Relaxed structures: ZrIrCo4

In ZrIrCo4, one Co atom in 16 was replaced by Ni, Zn or Rh. All runs used one cell of 24 atoms, in which the atoms and the lattice relaxed.

Ni substituting for Co in ZrIrCo4 (F-43m), 1 in 16, spin-polarized, relaxed in PBEsol:
{"group": "R3m", "cell": {"a": 9.446, "c": 11.631}, "sites": [["Co", "9b", 0.0008, 0.5004, 0.3759], ["Co", "9b", 0.0826, 0.1652, 0.5427], ["Co", "9b", 0.1668, 0.0834, 0.2066], ["Co", "18c", 0.0012, 0.2512, 0.8747], ["Ir", "3a", 0, 0, 0.7497], ["Ir", "9b", 0.0013, 0.5007, 0.7499], ["Ni", "3a", 0, 0, 0.3768], ["Zr", "3a", 0, 0, 0.999], ["Zr", "9b", 0.003, 0.5015, 0.0004]]}

Zn substituting for Co in ZrIrCo4 (F-43m), 1 in 16, spin-polarized, relaxed in PBEsol:
{"group": "R3m", "cell": {"a": 9.472, "c": 11.635}, "sites": [["Co", "9b", 0.0833, 0.1667, 0.545], ["Co", "9b", 0.1667, 0.3334, 0.7097], ["Co", "9b", 0.1672, 0.0836, 0.2056], ["Co", "18c", 0.0011, 0.2514, 0.8748], ["Ir", "3a", 0, 0, 0.7505], ["Ir", "9b", 0.0017, 0.5009, 0.7488], ["Zn", "3a", 0, 0, 0.3765], ["Zr", "3a", 0, 0, 0.9985], ["Zr", "9b", 0.1677, 0.3354, 0.3329]]}

Rh substituting for Co in ZrIrCo4 (F-43m), 1 in 16, spin-polarized, relaxed in PBEsol:
{"group": "R3m", "cell": {"a": 9.478, "c": 11.736}, "sites": [["Co", "9b", 0.0006, 0.5003, 0.3757], ["Co", "9b", 0.0835, 0.167, 0.5471], ["Co", "9b", 0.1686, 0.0843, 0.2031], ["Co", "18c", 0.001, 0.2511, 0.8739], ["Ir", "3a", 0, 0, 0.7511], ["Ir", "9b", 0.0063, 0.5031, 0.7504], ["Rh", "3a", 0, 0, 0.3773], ["Zr", "3a", 0, 0, 0.9977], ["Zr", "9b", 0.0014, 0.5007, 0.0005]]}
